Relaxed structures: YCuO2

Hydrostatic pressure was applied to YCuO2. The atoms and the lattice relaxed at each pressure.

YCuO2 (P63/mmc), relaxed in LDA (GPAW):
{"group": "P6_3/mmc", "cell": {"a": 3.469, "c": 11.176}, "sites": [["Cu", "2c", "1/3", "2/3", 0.25], ["O", "4f", "1/3", "2/3", 0.0899], ["Y", "2a", 0, 0, 0]]}

YCuO2 (P63/mmc), relaxed in SCAN+rVV10 (VASP):
{"group": "P6_3/mmc", "cell": {"a": 3.523, "c": 11.311}, "sites": [["Cu", "2c", "1/3", "2/3", 0.25], ["O", "4f", "1/3", "2/3", 0.0902], ["Y", "2a", 0, 0, 0]]}

YCuO2 (P63/mmc), relaxed in AM05 (SIESTA):
{"group": "P6_3/mmc", "cell": {"a": 3.522, "c": 11.35}, "sites": [["Cu", "2c", "1/3", "2/3", 0.25], ["O", "4f", "1/3", "2/3", 0.0897], ["Y", "2a", 0, 0, 0]]}

YCuO2 (P63/mmc), at 2.5 GPa, relaxed in r2SCAN (VASP):
{"group": "P6_3/mmc", "cell": {"a": 3.502, "c": 11.334}, "sites": [["Cu", "2c", "1/3", "2/3", 0.25], ["O", "4f", "1/3", "2/3", 0.0905], ["Y", "2a", 0, 0, 0]]}

YCuO2 (P63/mmc), at 2.5 GPa, relaxed in PBEsol (VASP):
{"group": "P6_3/mmc", "cell": {"a": 3.483, "c": 11.254}, "sites": [["Cu", "2c", "1/3", "2/3", 0.25], ["O", "4f", "1/3", "2/3", 0.0902], ["Y", "2a", 0, 0, 0]]}

YCuO2 (P63/mmc), at 2.5 GPa, relaxed in SCAN+rVV10 (VASP):
{"group": "P6_3/mmc", "cell": {"a": 3.492, "c": 11.287}, "sites": [["Cu", "2c", "1/3", "2/3", 0.25], ["O", "4f", "1/3", "2/3", 0.0905], ["Y", "2a", 0, 0, 0]]}

YCuO2 (P63/mmc), at 2.5 GPa, relaxed in AM05 (SIESTA):
{"group": "P6_3/mmc", "cell": {"a": 3.49, "c": 11.316}, "sites": [["Cu", "2c", "1/3", "2/3", 0.25], ["O", "4f", "1/3", "2/3", 0.09], ["Y", "2a", 0, 0, 0]]}

YCuO2 (P63/mmc), at 5 GPa, relaxed in r2SCAN (VASP):
{"group": "P6_3/mmc", "cell": {"a": 3.475, "c": 11.304}, "sites": [["Cu", "2c", "1/3", "2/3", 0.25], ["O", "4f", "1/3", "2/3", 0.0907], ["Y", "2a", 0, 0, 0]]}

YCuO2 (P63/mmc), at 5 GPa, relaxed in PBEsol (VASP):
{"group": "P6_3/mmc", "cell": {"a": 3.456, "c": 11.225}, "sites": [["Cu", "2c", "1/3", "2/3", 0.25], ["O", "4f", "1/3", "2/3", 0.0905], ["Y", "2a", 0, 0, 0]]}

YCuO2 (P63/mmc), at 5 GPa, relaxed in LDA (GPAW):
{"group": "P6_3/mmc", "cell": {"a": 3.417, "c": 11.124}, "sites": [["Cu", "2c", "1/3", "2/3", 0.25], ["O", "4f", "1/3", "2/3", 0.0903], ["Y", "2a", 0, 0, 0]]}

YCuO2 (P63/mmc), at 5 GPa, relaxed in SCAN+rVV10 (VASP):
{"group": "P6_3/mmc", "cell": {"a": 3.466, "c": 11.258}, "sites": [["Cu", "2c", "1/3", "2/3", 0.25], ["O", "4f", "1/3", "2/3", 0.0908], ["Y", "2a", 0, 0, 0]]}

YCuO2 (P63/mmc), at 5 GPa, relaxed in AM05 (SIESTA):
{"group": "P6_3/mmc", "cell": {"a": 3.463, "c": 11.283}, "sites": [["Cu", "2c", "1/3", "2/3", 0.25], ["O", "4f", "1/3", "2/3", 0.0903], ["Y", "2a", 0, 0, 0]]}

YCuO2 (P63/mmc), at 10 GPa, relaxed in r2SCAN (VASP):
{"group": "P6_3/mmc", "cell": {"a": 3.426, "c": 11.254}, "sites": [["Cu", "2c", "1/3", "2/3", 0.25], ["O", "4f", "1/3", "2/3", 0.0912], ["Y", "2a", 0, 0, 0]]}

YCuO2 (P63/mmc), at 10 GPa, relaxed in PBEsol (VASP):
{"group": "P6_3/mmc", "cell": {"a": 3.407, "c": 11.179}, "sites": [["Cu", "2c", "1/3", "2/3", 0.25], ["O", "4f", "1/3", "2/3", 0.0911], ["Y", "2a", 0, 0, 0]]}

YCuO2 (P63/mmc), at 10 GPa, relaxed in SCAN+rVV10 (VASP):
{"group": "P6_3/mmc", "cell": {"a": 3.421, "c": 11.206}, "sites": [["Cu", "2c", "1/3", "2/3", 0.25], ["O", "4f", "1/3", "2/3", 0.0912], ["Y", "2a", 0, 0, 0]]}

YCuO2 (P63/mmc), at 10 GPa, relaxed in AM05 (SIESTA):
{"group": "P6_3/mmc", "cell": {"a": 3.411, "c": 11.232}, "sites": [["Cu", "2c", "1/3", "2/3", 0.25], ["O", "4f", "1/3", "2/3", 0.0909], ["Y", "2a", 0, 0, 0]]}
